Relaxed structures: LaGaO3

In LaGaO3, every Ga atom was replaced by Al or Co. Each began in the structure of LaGaO3, and the atoms and the lattice relaxed within its symmetry.

LaGaO3 (Pm-3m), unstable to distortion according to a learned potential, relaxed in r2SCAN (VASP):
{"group": "Pm-3m", "cell": {"a": 3.883}, "sites": [["Ga", "1b", 0.5, 0.5, 0.5], ["La", "1a", 0, 0, 0], ["O", "3c", 0, 0.5, 0.5]]}

LaGaO3 (Pm-3m), unstable to distortion according to a learned potential, relaxed in BLYP (Quantum ESPRESSO):
{"group": "Pm-3m", "cell": {"a": 3.963}, "sites": [["Ga", "1b", 0.5, 0.5, 0.5], ["La", "1a", 0, 0, 0], ["O", "3c", 0, 0.5, 0.5]]}

LaAlO3 (Pm-3m), unstable to distortion according to a learned potential, relaxed in BLYP (Quantum ESPRESSO):
{"group": "Pm-3m", "cell": {"a": 3.856}, "sites": [["Al", "1b", 0.5, 0.5, 0.5], ["La", "1a", 0, 0, 0], ["O", "3c", 0, 0.5, 0.5]]}

LaCoO3 (Pm-3m), spin-polarized, unstable to distortion according to a learned potential, relaxed in r2SCAN (VASP):
{"group": "Pm-3m", "cell": {"a": 3.813}, "sites": [["Co", "1b", 0.5, 0.5, 0.5], ["La", "1a", 0, 0, 0], ["O", "3c", 0, 0.5, 0.5]]}

LaCoO3 (Pm-3m), spin-polarized, unstable to distortion according to a learned potential, relaxed in BLYP (Quantum ESPRESSO):
{"group": "Pm-3m", "cell": {"a": 3.891}, "sites": [["Co", "1b", 0.5, 0.5, 0.5], ["La", "1a", 0, 0, 0], ["O", "3c", 0, 0.5, 0.5]]}

LaAlO3 (Pm-3m), held on the lattice of LaGaO3, relaxed in r2SCAN (VASP):
{"group": "Pm-3m", "cell": {"a": 3.883}, "sites": [["Al", "1b", 0.5, 0.5, 0.5], ["La", "1a", 0, 0, 0], ["O", "3c", 0, 0.5, 0.5]]}

LaAlO3 (Pm-3m), held on the lattice of LaGaO3, relaxed in PBEsol (VASP):
{"group": "Pm-3m", "cell": {"a": 3.866}, "sites": [["Al", "1b", 0.5, 0.5, 0.5], ["La", "1a", 0, 0, 0], ["O", "3c", 0, 0.5, 0.5]]}

LaAlO3 (Pm-3m), held on the lattice of LaGaO3, relaxed in BLYP (Quantum ESPRESSO):
{"group": "Pm-3m", "cell": {"a": 3.963}, "sites": [["Al", "1b", 0.5, 0.5, 0.5], ["La", "1a", 0, 0, 0], ["O", "3c", 0, 0.5, 0.5]]}
